Crystal record: InAl4P5 (Imm2)

InAl4P5 was built from InAl4N5 (Imm2; itself made from AlN by substitution) by replacing N by P.

Method
We optimised the atoms and lattice with plane-wave r2SCAN in our DFT code, keeping the symmetry. We then ran the hybrid HSE06 (our DFT code) on the result.

Computing times, on virtual CPUs of a shared AMD EPYC server
Method | k-points | One run
r2SCAN (our DFT code) | 6×6×6 | 75 s on 1 CPU
HSE06 (our DFT code) | 4×4×4 | 95 s on 2 CPUs
One run is the wall time to compute the 10-atom cell from scratch, at fixed geometry with those k-points, plus any analysis of its bands, orbitals and charges, which differs between methods. Semilocal runs correct the energies, forces and stresses of HSE06 (our DFT code) for a coarse k-mesh, and a single run's time leaves them out.

The formation energy's elemental references include orthorhombic P. For the thermal conductivity, force constants were fitted to randomly displaced supercells, with k-meshes of their own, for the phonons' Boltzmann equation with three-phonon, four-phonon and isotope scattering. The crystal is perfect, ordered and at its 0 K volume, and conduction and scattering by electrons are left out. With r2SCAN or PBEsol, half of about 90 measured crystals came within a fifth and nine in ten within a factor of 2, not counting the softest and most anharmonic, for which no value is given. A random alloy can conduct several times less than an ordered one, and tens of times less if its masses differ widely. A learned potential lacks long-range dipole forces, and is typically 10 to 25% from DFT. The HSE06 k-mesh is coarse, which can put its gap about 0.05 eV off.

Structure
{"space_group": "Imm2 (No. 44)", "abc_angstrom": [3.929, 19.665, 5.557], "angles": [90, 90, 90], "sites": [["P", "4d", 0, 0.3933, 0.2592], ["P", "2a", 0, 0, 0.2168], ["P", "4d", 0, 0.2001, 0.2564], ["Al", "4d", 0, 0.1032, 0.9995], ["Al", "4d", 0, 0.2975, 0.0014], ["In", "2b", 0, 0.5, 0.0003]]}

Stability
At 0 K, r2SCAN finds no imaginary vibration at the zone centre.

Properties
Band gap (eV): r2SCAN gives 1.74, HSE06 gives 2.10
Formation energy (eV/atom): r2SCAN gives −0.667
Volume per atom (Å³): r2SCAN gives 21.47
Mean lattice thermal conductivity at 300 K (W/(m K)): r2SCAN gives 30.3

In r2SCAN the gap is direct; the valence edge is mainly P p; the conduction edge is mainly Al p and P s. AK13 in the program VASP disagrees on the band gap, giving 2.71 eV. PBEsol in our DFT code disagrees on the formation energy, giving −0.500 eV/atom.